Relaxed structures: MgZnSSe

In MgZnSSe, every Mg atom was replaced by Ca or Cd. Each began in the structure of MgZnSSe, and the atoms and the lattice relaxed within its symmetry.

MgZnSSe (P-4m2), relaxed in N12 (VASP):
{"group": "P-4m2", "cell": {"a": 3.971, "c": 11.265}, "sites": [["Mg", "1a", 0, 0, 0], ["Mg", "1d", 0, 0, 0.5], ["S", "2g", 0, 0.5, 0.6226], ["Se", "2g", 0, 0.5, 0.1385], ["Zn", "2f", 0.5, 0.5, 0.2648]]}

CaZnSSe (P-4m2), relaxed in PBEsol (our DFT code):
{"group": "P-4m2", "cell": {"a": 4.11, "c": 12.292}, "sites": [["Ca", "1a", 0, 0, 0], ["Ca", "1d", 0, 0, 0.5], ["S", "2g", 0, 0.5, 0.6387], ["Se", "2g", 0, 0.5, 0.152], ["Zn", "2f", 0.5, 0.5, 0.2629]]}

CaZnSSe (P-4m2), relaxed in N12 (VASP):
{"group": "P-4m2", "cell": {"a": 4.117, "c": 12.216}, "sites": [["Ca", "1a", 0, 0, 0], ["Ca", "1d", 0, 0, 0.5], ["S", "2g", 0, 0.5, 0.6375], ["Se", "2g", 0, 0.5, 0.1515], ["Zn", "2f", 0.5, 0.5, 0.2631]]}

CaZnSSe (P-4m2), relaxed in r2SCAN+D4 (our DFT code):
{"group": "P-4m2", "cell": {"a": 4.131, "c": 12.321}, "sites": [["Ca", "1a", 0, 0, 0], ["Ca", "1d", 0, 0, 0.5], ["S", "2g", 0, 0.5, 0.6387], ["Se", "2g", 0, 0.5, 0.1518], ["Zn", "2f", 0.5, 0.5, 0.2626]]}

CdZnSSe (P-4m2), relaxed in r2SCAN (our DFT code):
{"group": "P-4m2", "cell": {"a": 4.053, "c": 11.654}, "sites": [["Cd", "1a", 0, 0, 0], ["Cd", "1d", 0, 0, 0.5], ["S", "2g", 0, 0.5, 0.6312], ["Se", "2g", 0, 0.5, 0.1435], ["Zn", "2f", 0.5, 0.5, 0.2624]]}

CdZnSSe (P-4m2), relaxed in PBEsol (our DFT code):
{"group": "P-4m2", "cell": {"a": 4.026, "c": 11.556}, "sites": [["Cd", "1a", 0, 0, 0], ["Cd", "1d", 0, 0, 0.5], ["S", "2g", 0, 0.5, 0.6308], ["Se", "2g", 0, 0.5, 0.1434], ["Zn", "2f", 0.5, 0.5, 0.2627]]}

CdZnSSe (P-4m2), relaxed in N12 (VASP):
{"group": "P-4m2", "cell": {"a": 4.034, "c": 11.57}, "sites": [["Cd", "1a", 0, 0, 0], ["Cd", "1d", 0, 0, 0.5], ["S", "2g", 0, 0.5, 0.6306], ["Se", "2g", 0, 0.5, 0.1435], ["Zn", "2f", 0.5, 0.5, 0.2628]]}

CdZnSSe (P-4m2), held on the lattice of MgZnSSe, relaxed in r2SCAN (our DFT code):
{"group": "P-4m2", "cell": {"a": 4.001, "c": 11.362}, "sites": [["Cd", "1a", 0, 0, 0], ["Cd", "1d", 0, 0, 0.5], ["S", "2g", 0, 0.5, 0.6315], ["Se", "2g", 0, 0.5, 0.144], ["Zn", "2f", 0.5, 0.5, 0.2629]]}

CdZnSSe (P-4m2), held on the lattice of MgZnSSe, relaxed in PBEsol (our DFT code):
{"group": "P-4m2", "cell": {"a": 3.981, "c": 11.342}, "sites": [["Cd", "1a", 0, 0, 0], ["Cd", "1d", 0, 0, 0.5], ["S", "2g", 0, 0.5, 0.6311], ["Se", "2g", 0, 0.5, 0.1437], ["Zn", "2f", 0.5, 0.5, 0.2631]]}

CdZnSSe (P-4m2), held on the lattice of MgZnSSe, relaxed in N12 (VASP):
{"group": "P-4m2", "cell": {"a": 3.971, "c": 11.265}, "sites": [["Cd", "1a", 0, 0, 0], ["Cd", "1d", 0, 0, 0.5], ["S", "2g", 0, 0.5, 0.6308], ["Se", "2g", 0, 0.5, 0.144], ["Zn", "2f", 0.5, 0.5, 0.2634]]}
